Relaxed structures: InGa2As2Sb

In InGa2As2Sb, every As atom was replaced by N or P. Each began in the structure of InGa2As2Sb, and the atoms and the lattice relaxed within its symmetry.

InGa2As2Sb (Imm2), relaxed in PBE (CP2K):
{"group": "Imm2", "cell": {"a": 4.274, "b": 12.912, "c": 6.07}, "sites": [["As", "4d", 0, 0.1756, 0.7385], ["Ga", "4d", 0, 0.3213, 0.0087], ["In", "2a", 0, 0, 0.9773], ["Sb", "2b", 0, 0.5, 0.7783]]}

InGa2P2Sb (Imm2), relaxed in PBE (CP2K):
{"group": "Imm2", "cell": {"a": 4.138, "b": 12.602, "c": 5.901}, "sites": [["Ga", "4d", 0, 0.3176, 0.0139], ["In", "2a", 0, 0, 0.9635], ["P", "4d", 0, 0.1775, 0.7392], ["Sb", "2b", 0, 0.5, 0.7803]]}

InGa2P2Sb (Imm2), held on the lattice of InGa2As2Sb, relaxed in PBEsol (VASP):
{"group": "Imm2", "cell": {"a": 4.193, "b": 12.67, "c": 5.947}, "sites": [["Ga", "4d", 0, 0.3181, 0.9858], ["In", "2a", 0, 0, 0.0351], ["P", "4d", 0, 0.1774, 0.2605], ["Sb", "2b", 0, 0.5, 0.2225]]}
